Relaxed structures: AcZn2VN4

Films of AcZn2VN4 with (100) faces were cut to different thicknesses. Each has the bulk's composition, and bare surfaces. Indices refer to the conventional cell of the ordered crystal (I-42m). The in-plane lattice was held at the bulk's, and all atoms relaxed.

The (100) surface of AcZn2VN4 (I-42m), 5.3 Å film, relaxed in HSE06:
16
Lattice="5.3679 0 0 0 7.3263 0 0 0 17.7336" pbc="T T F"
N 1.913 1.316 6.58
N 3.455 6.01 6.58
Ac 2.684 3.663 7.094
V 2.684 0 7.464
Zn 0.444 1.41 7.895
Zn 4.924 5.916 7.895
N 4.017 0.792 8.552
N 1.351 6.535 8.552
N 1.333 2.872 9.182
N 4.035 4.455 9.182
Zn 3.128 2.253 9.839
Zn 2.24 5.073 9.839
V 0 3.663 10.269
Ac 0 0 10.64
N 4.597 2.347 11.154
N 0.771 4.979 11.154

The (100) surface of AcZn2VN4 (I-42m), 5.3 Å film, relaxed in PBEsol:
16
Lattice="5.3475 0 0 0 7.2493 0 0 0 17.7336" pbc="T T F"
N 1.866 1.323 6.565
N 3.481 5.926 6.565
Ac 2.674 3.625 7.151
V 2.674 0 7.451
Zn 0.413 1.412 7.843
Zn 4.935 5.837 7.843
N 3.988 0.859 8.505
N 1.359 6.391 8.505
N 1.315 2.766 9.229
N 4.033 4.483 9.229
Zn 3.086 2.213 9.89
Zn 2.261 5.037 9.89
V 0 3.625 10.282
Ac 0 0 10.583
N 4.54 2.302 11.169
N 0.807 4.948 11.169

The (100) surface of AcZn2VN4 (I-42m), 5.3 Å film, relaxed in r2SCAN:
16
Lattice="5.3724 0 0 0 7.3407 0 0 0 17.7336" pbc="T T F"
N 1.879 1.325 6.576
N 3.493 6.015 6.576
Ac 2.686 3.67 7.111
V 2.686 0 7.459
Zn 0.413 1.423 7.855
Zn 4.959 5.917 7.855
N 4.01 0.843 8.528
N 1.363 6.497 8.528
N 1.324 2.827 9.206
N 4.049 4.514 9.206
Zn 3.099 2.247 9.878
Zn 2.273 5.094 9.878
V 0 3.67 10.274
Ac 0 0 10.622
N 4.565 2.345 11.158
N 0.807 4.996 11.158

The (100) surface of AcZn2VN4 (I-42m), 8.0 Å film, relaxed in HSE06:
24
Lattice="5.3679 0 0 0 7.3263 0 0 0 20.4073" pbc="T T F"
N 1.807 1.301 6.502
N 3.561 6.025 6.502
V 2.684 0 7.348
Ac 2.684 3.663 7.346
Zn 0.229 1.477 7.555
Zn 5.138 5.85 7.555
N 3.859 1.05 8.384
N 1.508 6.276 8.384
N 1.095 2.642 9.182
N 4.273 4.684 9.182
Ac 0 0 10.204
Zn 2.684 1.995 10.204
V 0 3.663 10.204
Zn 2.684 5.331 10.204
N 4.273 2.642 11.225
N 1.095 4.684 11.225
N 1.508 1.05 12.023
N 3.859 6.276 12.023
Zn 5.138 1.477 12.853
Zn 0.229 5.85 12.853
V 2.684 0 13.059
Ac 2.684 3.663 13.061
N 3.561 1.301 13.906
N 1.807 6.025 13.906

The (100) surface of AcZn2VN4 (I-42m), 8.0 Å film, relaxed in PBEsol:
24
Lattice="5.3475 0 0 0 7.2493 0 0 0 20.4073" pbc="T T F"
N 1.781 1.31 6.502
N 3.566 5.939 6.502
V 2.674 0 7.357
Ac 2.674 3.625 7.357
Zn 0.22 1.462 7.55
Zn 5.128 5.787 7.55
N 3.842 1.076 8.376
N 1.505 6.173 8.376
N 1.096 2.58 9.187
N 4.252 4.669 9.187
Ac 0 0 10.204
Zn 2.674 1.994 10.204
V 0 3.625 10.204
Zn 2.674 5.256 10.204
N 4.252 2.58 11.22
N 1.096 4.669 11.22
N 1.505 1.076 12.031
N 3.842 6.173 12.031
Zn 5.128 1.462 12.857
Zn 0.22 5.787 12.857
V 2.674 0 13.05
Ac 2.674 3.625 13.05
N 3.566 1.31 13.905
N 1.781 5.939 13.905

The (100) surface of AcZn2VN4 (I-42m), 8.0 Å film, relaxed in r2SCAN:
24
Lattice="5.3724 0 0 0 7.3407 0 0 0 20.4073" pbc="T T F"
N 1.783 1.31 6.494
N 3.589 6.031 6.494
V 2.686 0 7.342
Ac 2.686 3.67 7.325
Zn 0.216 1.48 7.541
Zn 5.156 5.86 7.541
N 3.862 1.071 8.371
N 1.511 6.27 8.371
N 1.101 2.63 9.181
N 4.271 4.711 9.181
Ac 0 0 10.204
Zn 2.686 2.025 10.204
V 0 3.67 10.204
Zn 2.686 5.316 10.204
N 4.271 2.63 11.226
N 1.101 4.711 11.226
N 1.511 1.071 12.037
N 3.862 6.27 12.037
Zn 5.156 1.48 12.866
Zn 0.216 5.86 12.866
V 2.686 0 13.065
Ac 2.686 3.67 13.082
N 3.589 1.31 13.913
N 1.783 6.031 13.913

The (100) surface of AcZn2VN4 (I-42m), 10.7 Å film, relaxed in HSE06:
32
Lattice="5.3679 0 0 0 7.3263 0 0 0 23.081" pbc="T T F"
N 1.846 1.293 6.573
N 3.522 6.033 6.573
Ac 2.684 3.663 7.267
V 2.684 0 7.432
Zn 0.338 1.452 7.787
Zn 5.029 5.874 7.787
N 3.937 0.924 8.513
N 1.431 6.402 8.513
N 1.237 2.787 9.174
N 4.131 4.539 9.174
Zn 2.84 1.844 10.005
Zn 2.528 5.483 10.005
V 0 3.663 10.181
Ac 0 0 10.528
N 4.521 2.49 11.229
N 0.847 4.836 11.229
N 1.837 1.173 11.852
N 3.531 6.154 11.852
Ac 2.684 3.663 12.553
V 2.684 0 12.9
Zn 0.156 1.819 13.076
Zn 5.212 5.507 13.076
N 3.921 0.876 13.907
N 1.447 6.45 13.907
N 1.253 2.739 14.568
N 4.115 4.587 14.568
Zn 3.022 2.211 15.294
Zn 2.345 5.115 15.294
V 0 3.663 15.649
Ac 0 0 15.815
N 4.53 2.37 16.508
N 0.838 4.956 16.508

The (100) surface of AcZn2VN4 (I-42m), 10.7 Å film, relaxed in PBEsol:
32
Lattice="5.3475 0 0 0 7.2493 0 0 0 23.081" pbc="T T F"
N 1.804 1.289 6.583
N 3.544 5.96 6.583
Ac 2.674 3.625 7.301
V 2.674 0 7.455
Zn 0.312 1.461 7.774
Zn 5.036 5.788 7.774
N 3.908 0.986 8.506
N 1.44 6.264 8.506
N 1.232 2.729 9.19
N 4.116 4.52 9.19
Zn 2.826 1.837 10.034
Zn 2.522 5.412 10.034
V 0 3.625 10.195
Ac 0 0 10.496
N 4.486 2.445 11.249
N 0.861 4.805 11.249
N 1.813 1.18 11.832
N 3.535 6.069 11.832
Ac 2.674 3.625 12.585
V 2.674 0 12.886
Zn 0.152 1.787 13.047
Zn 5.195 5.462 13.047
N 3.905 0.896 13.891
N 1.442 6.354 13.891
N 1.234 2.639 14.575
N 4.113 4.61 14.575
Zn 2.986 2.163 15.307
Zn 2.362 5.086 15.307
V 0 3.625 15.626
Ac 0 0 15.78
N 4.477 2.336 16.498
N 0.87 4.913 16.498

The (100) surface of AcZn2VN4 (I-42m), 10.7 Å film, relaxed in r2SCAN:
32
Lattice="5.3724 0 0 0 7.3407 0 0 0 23.081" pbc="T T F"
N 1.807 1.29 6.573
N 3.565 6.05 6.573
Ac 2.686 3.67 7.268
V 2.686 0 7.435
Zn 0.306 1.476 7.759
Zn 5.067 5.865 7.759
N 3.922 0.981 8.5
N 1.45 6.359 8.5
N 1.233 2.77 9.173
N 4.139 4.571 9.173
Zn 2.833 1.858 10.023
Zn 2.54 5.482 10.023
V 0 3.67 10.183
Ac 0 0 10.499
N 4.508 2.489 11.236
N 0.864 4.851 11.236
N 1.822 1.181 11.845
N 3.551 6.16 11.845
Ac 2.686 3.67 12.582
V 2.686 0 12.898
Zn 0.147 1.812 13.058
Zn 5.226 5.529 13.058
N 3.919 0.901 13.908
N 1.453 6.44 13.908
N 1.236 2.689 14.581
N 4.137 4.652 14.581
Zn 2.992 2.194 15.322
Zn 2.38 5.146 15.322
V 0 3.67 15.646
Ac 0 0 15.813
N 4.493 2.38 16.508
N 0.879 4.961 16.508

The (100) surface of AcZn2VN4 (I-42m), 13.4 Å film, relaxed in HSE06:
40
Lattice="5.3679 0 0 0 7.3263 0 0 0 25.7547" pbc="T T F"
N 1.81 1.281 6.54
N 3.558 6.045 6.54
Ac 2.684 3.663 7.303
V 2.684 0 7.397
Zn 0.267 1.478 7.668
Zn 5.101 5.848 7.668
N 3.879 1.02 8.455
N 1.489 6.307 8.455
N 1.166 2.729 9.156
N 4.202 4.597 9.156
Zn 2.77 1.898 10.091
Zn 2.598 5.428 10.091
V 0 3.663 10.169
Ac 0 0 10.358
N 4.39 2.561 11.214
N 0.978 4.765 11.214
N 1.689 1.101 11.851
N 3.679 6.225 11.851
V 2.684 0 12.877
Zn 0 1.88 12.877
Ac 2.684 3.663 12.877
Zn 0 5.447 12.877
N 3.679 1.101 13.904
N 1.689 6.225 13.904
N 0.978 2.561 14.541
N 4.39 4.765 14.541
Ac 0 0 15.397
V 0 3.663 15.586
Zn 2.598 1.898 15.663
Zn 2.77 5.428 15.663
N 4.202 2.729 16.599
N 1.166 4.597 16.599
N 1.489 1.02 17.3
N 3.879 6.307 17.3
Zn 5.101 1.478 18.087
Zn 0.267 5.848 18.087
V 2.684 0 18.358
Ac 2.684 3.663 18.452
N 3.558 1.281 19.214
N 1.81 6.045 19.214

The (100) surface of AcZn2VN4 (I-42m), 13.4 Å film, relaxed in PBEsol:
40
Lattice="5.3475 0 0 0 7.2493 0 0 0 25.7547" pbc="T T F"
N 1.775 1.282 6.557
N 3.573 5.967 6.557
Ac 2.674 3.625 7.336
V 2.674 0 7.424
Zn 0.249 1.476 7.674
Zn 5.098 5.773 7.674
N 3.853 1.064 8.46
N 1.495 6.186 8.46
N 1.165 2.672 9.176
N 4.183 4.578 9.176
Zn 2.757 1.882 10.114
Zn 2.591 5.367 10.114
V 0 3.625 10.187
Ac 0 0 10.351
N 4.364 2.504 11.229
N 0.984 4.745 11.229
N 1.678 1.112 11.845
N 3.67 6.138 11.845
V 2.674 0 12.877
Zn 0 1.852 12.877
Ac 2.674 3.625 12.877
Zn 0 5.397 12.877
N 3.67 1.112 13.91
N 1.678 6.138 13.91
N 0.984 2.504 14.526
N 4.364 4.745 14.526
Ac 0 0 15.404
Zn 2.591 1.882 15.64
V 0 3.625 15.568
Zn 2.757 5.367 15.64
N 4.183 2.672 16.579
N 1.165 4.578 16.579
N 1.495 1.064 17.294
N 3.853 6.186 17.294
Zn 5.098 1.476 18.081
Zn 0.249 5.773 18.081
V 2.674 0 18.33
Ac 2.674 3.625 18.419
N 3.573 1.282 19.197
N 1.775 5.967 19.197

The (100) surface of AcZn2VN4 (I-42m), 13.4 Å film, relaxed in r2SCAN:
40
Lattice="5.3724 0 0 0 7.3407 0 0 0 25.7547" pbc="T T F"
N 1.776 1.281 6.541
N 3.596 6.06 6.541
Ac 2.686 3.67 7.295
V 2.686 0 7.399
Zn 0.244 1.492 7.654
Zn 5.128 5.848 7.654
N 3.869 1.06 8.447
N 1.503 6.281 8.447
N 1.169 2.719 9.155
N 4.203 4.622 9.155
Zn 2.769 1.91 10.098
Zn 2.604 5.431 10.098
V 0 3.67 10.17
Ac 0 0 10.345
N 4.389 2.551 11.217
N 0.984 4.79 11.217
N 1.686 1.113 11.845
N 3.687 6.228 11.845
V 2.686 0 12.877
Zn 0 1.88 12.877
Ac 2.686 3.67 12.877
Zn 0 5.46 12.877
N 3.687 1.113 13.909
N 1.686 6.228 13.909
N 0.984 2.551 14.538
N 4.389 4.79 14.538
Ac 0 0 15.41
V 0 3.67 15.585
Zn 2.604 1.91 15.657
Zn 2.769 5.431 15.657
N 4.203 2.719 16.599
N 1.169 4.622 16.599
N 1.503 1.06 17.307
N 3.869 6.281 17.307
Zn 5.128 1.492 18.1
Zn 0.244 5.848 18.1
V 2.686 0 18.355
Ac 2.686 3.67 18.46
N 3.596 1.281 19.214
N 1.776 6.06 19.214
